Relaxed structures: Pt2Cu5Ge

One point defect at a time was put into Pt2Cu5Ge: Ge vacancy; Cu-on-Ge antisite; Cu-on-Pt antisite. The perfect cell has 32 atoms. Its lattice was held, and the atoms relaxed.

Pt2Cu5Ge (Pbam), relaxed in PBEsol:
{"group": "Pbam", "cell": {"a": 5.259, "b": 10.485, "c": 3.689}, "sites": [["Cu", "2b", 0, 0, 0.5], ["Cu", "4g", 0.2226, 0.1326, 0], ["Cu", "4h", 0.0254, 0.7513, 0.5], ["Ge", "2d", 0, 0.5, 0.5], ["Pt", "4g", 0.2287, 0.3804, 0]]}

A neutral Ge vacancy in Pt2Cu5Ge (Pbam), 32-atom cell, relaxed in r2SCAN:
{"group": "C2/m", "cell": {"a": 10.584, "b": 7.387, "c": 10.552, "beta": 90.0}, "sites": [["Cu", "2a", 0, 0, 0], ["Cu", "2b", 0, 0.5, 0], ["Cu", "4i", 0.0126, 0, 0.7417], ["Cu", "4i", 0.0145, 0.5, 0.752], ["Cu", "4i", 0.2343, 0, 0.2556], ["Cu", "4i", 0.2378, 0.5, 0.2553], ["Cu", "4i", 0.24, 0, 0.4984], ["Cu", "8j", 0.1096, 0.2481, 0.1345], ["Cu", "8j", 0.1379, 0.2496, 0.6297], ["Ge", "2d", 0, 0.5, 0.5], ["Ge", "4i", 0.2487, 0.5, 0.9997], ["Pt", "8j", 0.1123, 0.2528, 0.3828], ["Pt", "8j", 0.1375, 0.2483, 0.8792]]}

A neutral Ge vacancy in Pt2Cu5Ge (Pbam), 32-atom cell, relaxed in PBEsol:
{"group": "C2/m", "cell": {"a": 10.517, "b": 7.377, "c": 10.485, "beta": 90.0}, "sites": [["Cu", "2a", 0, 0, 0], ["Cu", "2b", 0, 0.5, 0], ["Cu", "4i", 0.0129, 0, 0.7418], ["Cu", "4i", 0.0141, 0.5, 0.7518], ["Cu", "4i", 0.2349, 0, 0.2555], ["Cu", "4i", 0.2371, 0.5, 0.255], ["Cu", "4i", 0.2405, 0, 0.499], ["Cu", "8j", 0.11, 0.2479, 0.1344], ["Cu", "8j", 0.1381, 0.2494, 0.6297], ["Ge", "2d", 0, 0.5, 0.5], ["Ge", "4i", 0.2488, 0.5, 0.9997], ["Pt", "8j", 0.112, 0.2516, 0.383], ["Pt", "8j", 0.1372, 0.2484, 0.8792]]}

A neutral Cu-on-Ge antisite in Pt2Cu5Ge (Pbam), 32-atom cell, relaxed in r2SCAN:
{"group": "C2/m", "cell": {"a": 10.584, "b": 7.387, "c": 10.552, "beta": 90.0}, "sites": [["Cu", "2a", 0, 0, 0], ["Cu", "2b", 0, 0.5, 0], ["Cu", "2c", 0, 0, 0.5], ["Cu", "4i", 0.0094, 0, 0.7466], ["Cu", "4i", 0.0125, 0.5, 0.7527], ["Cu", "4i", 0.2379, 0, 0.2545], ["Cu", "4i", 0.241, 0.5, 0.252], ["Cu", "4i", 0.2439, 0, 0.4978], ["Cu", "8j", 0.1119, 0.2489, 0.1326], ["Cu", "8j", 0.135, 0.2473, 0.6296], ["Ge", "2d", 0, 0.5, 0.5], ["Ge", "4i", 0.2496, 0.5, 0.9997], ["Pt", "8j", 0.1164, 0.2562, 0.3795], ["Pt", "8j", 0.1353, 0.2496, 0.8792]]}

A neutral Cu-on-Ge antisite in Pt2Cu5Ge (Pbam), 32-atom cell, relaxed in PBEsol:
{"group": "C2/m", "cell": {"a": 10.517, "b": 7.377, "c": 10.485, "beta": 90.0}, "sites": [["Cu", "2a", 0, 0, 0], ["Cu", "2b", 0, 0.5, 0], ["Cu", "2c", 0, 0, 0.5], ["Cu", "4i", 0.0088, 0, 0.7468], ["Cu", "4i", 0.0116, 0.5, 0.7525], ["Cu", "4i", 0.239, 0, 0.2545], ["Cu", "4i", 0.2414, 0.5, 0.2519], ["Cu", "4i", 0.2442, 0, 0.498], ["Cu", "8j", 0.1126, 0.2488, 0.1324], ["Cu", "8j", 0.1343, 0.2471, 0.6294], ["Ge", "2d", 0, 0.5, 0.5], ["Ge", "4i", 0.2498, 0.5, 0.9996], ["Pt", "8j", 0.1171, 0.2556, 0.3793], ["Pt", "8j", 0.1347, 0.2496, 0.879]]}

A neutral Cu-on-Pt antisite in Pt2Cu5Ge (Pbam), 32-atom cell, relaxed in r2SCAN:
32
Lattice="-5.2922 0 -3.6937 5.2922 0 -3.6937 0 -10.552 0" pbc="T T T"
Cu -0.123 -7.883 -5.562
Cu 2.595 -5.294 -5.565
Ge -2.645 -10.542 -5.535
Cu 0.013 -10.537 -5.54
Cu 2.512 -7.89 -5.548
Ge -0.011 -5.285 -5.546
Cu -2.517 -2.664 -5.534
Cu 0.134 -2.625 -5.54
Pt -1.439 -9.276 -3.694
Pt 3.871 -9.283 -3.694
Cu -4.112 -9.117 -3.694
Cu 1.178 -9.144 -3.694
Cu -1.501 -6.676 -3.694
Cu 3.874 -6.657 -3.694
Cu -4.028 -6.593 -3.694
Pt 1.226 -6.549 -3.694
Pt -1.221 -4.035 -3.694
Pt 4.067 -4.021 -3.694
Cu -3.849 -3.941 -3.694
Cu 1.458 -3.874 -3.694
Cu -1.165 -1.4 -3.694
Cu 4.122 -1.4 -3.694
Pt -3.847 -1.274 -3.694
Pt 1.452 -1.256 -3.694
Ge -2.645 -10.542 -1.852
Cu -2.517 -2.664 -1.853
Cu 0.013 -10.537 -1.847
Cu -0.123 -7.883 -1.825
Cu 2.512 -7.89 -1.839
Ge -0.011 -5.285 -1.841
Cu 2.595 -5.294 -1.823
Cu 0.134 -2.625 -1.847

A neutral Cu-on-Pt antisite in Pt2Cu5Ge (Pbam), 32-atom cell, relaxed in PBEsol:
32
Lattice="-5.2587 0 -3.6886 5.2587 0 -3.6886 0 -10.4852 0" pbc="T T T"
Cu -0.113 -7.835 -5.553
Cu 2.582 -5.26 -5.555
Ge -2.627 -10.476 -5.528
Cu 0.013 -10.471 -5.532
Cu 2.506 -7.84 -5.539
Ge -0.009 -5.252 -5.543
Cu -2.512 -2.646 -5.526
Cu 0.122 -2.61 -5.533
Pt -1.42 -9.216 -3.689
Pt 3.855 -9.223 -3.689
Cu -4.076 -9.063 -3.689
Cu 1.181 -9.088 -3.689
Cu -3.996 -6.553 -3.689
Cu -1.481 -6.631 -3.689
Cu 3.856 -6.613 -3.689
Pt 1.225 -6.507 -3.689
Pt -1.221 -4.006 -3.689
Pt 4.03 -3.99 -3.689
Cu -3.833 -3.918 -3.689
Cu 1.439 -3.853 -3.689
Cu -1.169 -1.389 -3.689
Cu 4.085 -1.387 -3.689
Pt -3.832 -1.267 -3.689
Pt 1.432 -1.252 -3.689
Cu -2.512 -2.646 -1.851
Ge -2.627 -10.476 -1.849
Cu 0.013 -10.471 -1.845
Cu -0.113 -7.835 -1.824
Cu 2.506 -7.84 -1.838
Ge -0.009 -5.252 -1.834
Cu 2.582 -5.26 -1.822
Cu 0.122 -2.61 -1.844
